Trigonal La4Te3S from first principles

The starting structure is a calculated one from the Alexandria database (agm003558809).

How was it computed?
Structure relaxed by r2SCAN in our DFT code. Also run on that structure: the hybrid HSE06 (our DFT code). Relaxed separately: PBEsol (our DFT code) and the machine-learned potential PET-OMat-S.

Computing times, on virtual CPUs of a shared AMD EPYC server
Method | k-points | One run
r2SCAN (our DFT code) | 9×9×9 | 2.3 min on 1 CPU
r2SCAN (VASP) | 9×9×9 | not given
PBEsol (our DFT code) | 9×9×9 | 96 s on 1 CPU
r2SCAN+rVV10 (our DFT code) | 9×9×9 | 77 s on 2 CPUs
HSE06 (our DFT code) | 9×9×9 | 72 s on 16 CPUs
PET-OMat-S | n/a | under 1 s on 1 CPU
One run is the wall time to compute the 8-atom cell from scratch, at fixed geometry with those k-points, plus any analysis of its bands, orbitals and charges, which differs between methods.

The formation energy's elemental references include the S8 molecule. HSE06 tends to make a metal's bands too wide and its moments too large, so a GGA is often nearer to measurement. The density of states is a broadened average over interpolated bands, and can be 20% or more from the value at the Fermi level itself.

Where are the atoms?
The crystal is trigonal (R-3m). Its primitive cell in POSCAR format:
La4Te3S
1.0
2.2208 3.8466 0
-2.2208 3.8466 0
0 -2.5644 14.9473
S Te La
1 3 4
Direct
0.5 0.5 0.5
0 0 0
0.2458 0.2458 0.7375
0.7542 0.7542 0.2625
0.133 0.133 0.399
0.867 0.867 0.601
0.3759 0.3759 0.1278
0.6241 0.6241 0.8722

What does the calculation predict?
Property | r2SCAN | HSE06 | PBEsol | PET-OMat-S
Formation energy (eV/atom) | −1.977 | n/a | −1.752 | −1.727
Volume per atom (Å³) | 31.92 | n/a | 30.42 | 31.73
Bulk modulus (GPa) | n/a | n/a | 67 | 58
Density of states at E_F (states/eV per atom) | 0.60 | 0.48 | 0.62 | n/a
Shear modulus (GPa) | n/a | n/a | 29 | 26
Debye temperature from elasticity (K) | n/a | n/a | 223 | 213
Highest phonon at Γ (cm⁻¹) | n/a | n/a | 255 | 240

It has no band gap in r2SCAN. It has none in HSE06 either. N12 in the program VASP disagrees on the density of states at E_F, giving 0.85 states/eV per atom.

What is known of its stability?
At 0 K, PBEsol finds no imaginary vibration at the zone centre.